Relaxed structures: Ti3NbRu3Co

In Ti3NbRu3Co, every Ti atom was replaced by Hf or Ta. Each began in the structure of Ti3NbRu3Co, and the atoms and the lattice relaxed within its symmetry.

Hf3NbRu3Co (Amm2), spin-polarized, relaxed in PBEsol (VASP):
{"group": "Amm2", "cell": {"a": 3.165, "b": 8.948, "c": 8.975}, "sites": [["Co", "2b", 0.5, 0, 0.2457], ["Hf", "2a", 0, 0, 0.4973], ["Hf", "4d", 0, 0.2469, 0.2499], ["Nb", "2a", 0, 0, 0.0033], ["Ru", "2b", 0.5, 0, 0.7526], ["Ru", "4e", 0.5, 0.2464, 0.0007]]}

Ta3NbRu3Co (Amm2), relaxed in PBEsol (VASP):
{"group": "Amm2", "cell": {"a": 3.037, "b": 8.757, "c": 9.09}, "sites": [["Co", "2b", 0.5, 0, 0.2868], ["Nb", "2a", 0, 0, 0.007], ["Ru", "2b", 0.5, 0, 0.7502], ["Ru", "4e", 0.5, 0.2458, 0.4864], ["Ta", "2a", 0, 0, 0.506], ["Ta", "4d", 0, 0.2324, 0.2386]]}

Hf3NbRu3Co (Amm2), held on the lattice of Ti3NbRu3Co, relaxed in r2SCAN (VASP):
{"group": "Amm2", "cell": {"a": 3.079, "b": 8.708, "c": 8.7}, "sites": [["Co", "2b", 0.5, 0, 0.2491], ["Hf", "2a", 0, 0, 0.4963], ["Hf", "4d", 0, 0.2455, 0.2496], ["Nb", "2a", 0, 0, 0.0041], ["Ru", "2b", 0.5, 0, 0.7514], ["Ru", "4e", 0.5, 0.248, 0.9999]]}

Hf3NbRu3Co (Amm2), held on the lattice of Ti3NbRu3Co, relaxed in PBEsol (VASP):
{"group": "Amm2", "cell": {"a": 3.049, "b": 8.63, "c": 8.603}, "sites": [["Co", "2b", 0.5, 0, 0.2492], ["Hf", "2a", 0, 0, 0.4961], ["Hf", "4d", 0, 0.2454, 0.2496], ["Nb", "2a", 0, 0, 0.0044], ["Ru", "2b", 0.5, 0, 0.7515], ["Ru", "4e", 0.5, 0.2481, 0.9999]]}
